Crystal record: WRuIrCo (Pmmm)

This crystal was built from NbRuIrCo (Pmmm; itself made from NbRu3 by substitution) by replacing Nb by W.

How was it computed?
PBEsol: plane-wave DFT (VASP), gave the structure
MACE-MPA-0: machine-learned potential, relaxed for itself

Computing times, on virtual CPUs of a shared server
Method | k-points | One run
PBEsol (VASP) | 9×9×9 | not given
r2SCAN (Quantum ESPRESSO) | 9×9×9 | 12 min on 2 CPUs
MACE-MPA-0 | n/a | under 1 s on 1 CPU
One run is the wall time to compute the 4-atom cell from scratch, at fixed geometry with those k-points, plus any analysis of its bands, orbitals and charges, which differs between methods.

The density of states is a broadened average over interpolated bands, and can be 20% or more from the value at the Fermi level itself. The properties listed below are for a state with no moment on Co. The Fermi velocity is from interpolated bands, which at times puts it 10 to 20% too low.

Where are the atoms?
data_WRuIrCo
_symmetry_space_group_name_H-M 'Pmmm'
_symmetry_Int_Tables_number 47
_cell_length_a 3.711
_cell_length_b 3.735
_cell_length_c 3.816
_cell_angle_alpha 90
_cell_angle_beta 90
_cell_angle_gamma 90
loop_
_atom_site_label
_atom_site_fract_x
_atom_site_fract_y
_atom_site_fract_z
Co1 0 0.5 0.5
W1 0 0 0
Ru1 0.5 0.5 0
Ir1 0.5 0 0.5

What does the calculation predict?
Property | PBEsol | MACE-MPA-0
Formation energy (eV/atom) | −0.162 | −0.129
Volume per atom (Å³) | 13.22 | 13.64
Bulk modulus (GPa) | n/a | 321
Density of states at E_F (states/eV per atom) | 0.53 | n/a
Mean Fermi velocity (10⁵ m/s) | 4.7 | n/a

It has no band gap in PBEsol, and the states at the Fermi level are mainly Co d and Ru d.

What is known of its stability?
At 0 K, MACE-MPA-0 finds no imaginary vibration in a supercell of 32 atoms.